Computed properties of WTiMo2S8 (Imm2)

This crystal was derived from WTiMo2Te8 (Imm2; itself made from MoTe2 by substitution) by replacing Te by S.

Structure relaxed by r2SCAN+rVV10 in the program VASP. Relaxed separately: rev-vdW-DF2 (VASP).

Computing times, on virtual CPUs of a shared Intel Xeon server
Method | k-points | One run
r2SCAN+rVV10 (VASP) | 10×10×10 | 3 min on 16 CPUs
rev-vdW-DF2 (VASP) | 10×10×10 | 3.6 min on 8 CPUs
TASK (VASP) | 10×10×10 | 20 min on 12 CPUs
One run is the wall time to compute the 12-atom cell from scratch, at fixed geometry with those k-points, plus any analysis of its bands, orbitals and charges, which differs between methods.

The formation energy's elemental references include the S8 molecule. The density of states is a broadened average over interpolated bands, and can be 20% or more from the value at the Fermi level itself.

Property | Method and value
Formation energy (eV/atom) | r2SCAN+rVV10 gives −1.090, rev-vdW-DF2 gives −1.061
Volume per atom (Å³) | r2SCAN+rVV10 gives 18.28, rev-vdW-DF2 gives 18.05
Density of states within 0.4 eV of E_F (states/eV per atom) | r2SCAN+rVV10 gives 0.25, rev-vdW-DF2 gives 0.30

It has no band gap in r2SCAN+rVV10, and the states at the Fermi level are mainly W d, S p and Ti d.

The crystal is orthorhombic (Imm2). Its primitive cell in POSCAR format:
WTiMo2S8
1.0
0 0 3.1998
0 5.5888 0
-12.2654 2.7944 -1.5999
Ti Mo S W
1 2 8 1
Direct
0.5 0.817 0
0.25 0.4165 0.5
0.75 0.9165 0.5
0.6872 0.6464 0.3744
0.936 0.7312 0.8721
0.064 0.6033 0.1279
0.8129 0.5207 0.6257
0.1871 0.1464 0.3743
0.4384 0.2304 0.8767
0.5616 0.1071 0.1233
0.3128 0.0209 0.6256
0 0.3438 0